Crystal record: Sr4CaCu (P4/mmm)

Sr4CaCu was derived from Sr4CaZn (P4/mmm) by replacing Zn by Cu.

How was it computed?
The DFT code relaxed the cell in r2SCAN, with the DFT code's soft PAW datasets, plane waves to 500 eV, Gaussian smearing of 0.1 eV. A copy was also relaxed with the hybrid HSE06, PBEsol and the machine-learned potential PET-OMAD-S.

Computing times, on virtual CPUs of a shared AMD EPYC server
Method | k-points | One run
r2SCAN | 10×10×3 | 71 s on 1 CPU
PBEsol | 10×10×3 | 34 s on 1 CPU
r2SCAN+D3(BJ) | 10×10×3 | 42 s on 1 CPU
HSE06 | 8×8×3 | 60 s on 6 CPUs
HSEsol | 8×8×3 | 92 s on 6 CPUs
PET-OMAD-S | n/a | under 1 s on 1 CPU
One run is the wall time to compute the 6-atom cell from scratch, at fixed geometry with those k-points, plus any analysis of its bands, orbitals and charges, which differs between methods.

HSE06 tends to make a metal's bands too wide and its moments too large, so a GGA is often nearer to measurement. The density of states is a broadened average over interpolated bands, and can be 20% or more from the value at the Fermi level itself.

What does the calculation predict?
Property | r2SCAN | HSE06 | PBEsol | PET-OMAD-S
Formation energy (eV/atom) | 0.049 | 0.038 | 0.044 | 0.044
Volume per atom (Å³) | 42.99 | 44.48 | 40.12 | 40.29
Bulk modulus (GPa) | 16 | 15 | 17 | 16
Density of states at E_F (states/eV per atom) | 1.07 | 0.95 | 0.98 | n/a
Shear modulus (GPa) | 8 | 4 | 9 | 9
Debye temperature from elasticity (K) | 153 | 115 | 167 | 165
Highest phonon at Γ (cm⁻¹) | n/a | 127 | 131 | 130

It has no band gap in r2SCAN. It has none in HSE06 or HSEsol either.

What is known of its stability?
At 0 K, PBEsol finds no imaginary vibration at the zone centre. In r2SCAN it is unstable against its elements.

Where are the atoms?
data_Sr4CaCu
_symmetry_space_group_name_H-M 'P4/mmm'
_symmetry_Int_Tables_number 123
_cell_length_a 3.967
_cell_length_b 3.967
_cell_length_c 16.394
_cell_angle_alpha 90
_cell_angle_beta 90
_cell_angle_gamma 90
loop_
_atom_site_label
_atom_site_fract_x
_atom_site_fract_y
_atom_site_fract_z
Ca1 0 0 0
Cu1 0.5 0.5 0.5
Sr1 0 0 0.3909
Sr2 0.5 0.5 0.1861